Crystal record: Ni3AuCu2In2 (Amm2)

Ni3AuCu2In2 was derived from Ni3AuCu2Sn2 (Amm2; itself made from Cu3Sn by substitution) by replacing Sn by In.

The geometry is from r2SCAN (VASP, 500 eV cutoff) under symmetry constraints. Values from the machine-learned potential MACE-MPA-0 follow a separate relaxation.

Computing times, on virtual CPUs of a shared Intel Xeon server
Method | k-points | One run
r2SCAN (VASP) | 9×8×8 | not given
r2SCAN (GPAW) | 9×8×8 | 5.4 min on 8 CPUs
MACE-MPA-0 | n/a | under 1 s on 1 CPU
One run is the wall time to compute the 8-atom cell from scratch, at fixed geometry with those k-points, plus any analysis of its bands, orbitals and charges, which differs between methods.

The properties listed below are for a state with no moment on Ni. The density of states is a broadened average over interpolated bands, and can be 20% or more from the value at the Fermi level itself.

Method | Formation energy (eV/atom) | Volume per atom (Å³) | Bulk modulus (GPa) | Density of states at E_F (states/eV per atom)
r2SCAN | −0.046 | 14.01 | n/a | 0.49
MACE-MPA-0 | −0.033 | 14.58 | 117 | n/a

It has no band gap in r2SCAN, and the states at the Fermi level are mainly Ni d.

At 0 K, MACE-MPA-0 finds no imaginary vibration in a supercell of 64 atoms.

The crystal is orthorhombic (Amm2). Its primitive cell in POSCAR format:
Ni3AuCu2In2
1.0
0 4.348 0
4.6454 0 2.7755
4.6454 0 -2.7755
Ni Cu In Au
3 2 2 1
Direct
0 0.8392 0.8392
0 0.8378 0.3228
0 0.3228 0.8378
0.5 0.6909 0.1414
0.5 0.1414 0.6909
0.5 0.66 0.66
0 0.3458 0.3458
0.5 0.1622 0.1622